Relaxed structures: LiPd4AgAl2

The amount of Cd in LiPd4AgAl2 was varied, by putting it in place of one Al atom in cells of 32 and 16 atoms. In each cell the atoms and the lattice relaxed.

Cd substituting for Al in LiPd4AgAl2 (R-3m), 12.5% Cd, relaxed in PBEsol (Quantum ESPRESSO):
{"group": "R3m", "cell": {"a": 8.608, "c": 21.295}, "sites": [["Ag", "3a", 0, 0, 0.0021], ["Ag", "9b", 0.0066, 0.5033, 0.999], ["Al", "3a", 0, 0, 0.7512], ["Al", "9b", 0.0018, 0.5009, 0.7494], ["Al", "9b", 0.0025, 0.5012, 0.249], ["Cd", "3a", 0, 0, 0.2525], ["Li", "3a", 0, 0, 0.5023], ["Li", "9b", 0.1673, 0.3347, 0.8334], ["Pd", "3a", 0, 0, 0.126], ["Pd", "3a", 0, 0, 0.388], ["Pd", "3a", 0, 0, 0.6211], ["Pd", "3a", 0, 0, 0.8719], ["Pd", "9b", 0.004, 0.502, 0.3813], ["Pd", "9b", 0.0145, 0.5073, 0.6185], ["Pd", "9b", 0.1675, 0.3349, 0.4608], ["Pd", "9b", 0.1719, 0.3439, 0.2036]]}

Cd substituting for Al in LiPd4AgAl2 (R-3m), 25% Cd, relaxed in PBEsol (Quantum ESPRESSO) (doubtful):
16
Lattice="2.1639 -3.748 0 -2.1639 -3.748 0 -2.1639 1.2493 -14.2428" pbc="T T T"
Ag 0 -2.499 -14.223
Pd -2.164 -3.748 -13.126
Al -2.164 -1.249 -12.425
Pd 0 -2.499 -11.481
Li -2.164 -3.748 -10.658
Pd -2.164 -1.249 -9.876
Al 0 -2.499 -8.907
Pd -2.164 -3.748 -8.173
Ag -2.164 -1.249 -7.176
Pd 0 -2.499 -6.129
Al -2.164 -3.748 -5.397
Pd 0 -4.997 -4.504
Li 0 -2.499 -3.536
Pd -2.164 -3.748 -2.87
Cd 0 -4.997 -1.776
Pd 0 -2.499 -0.809
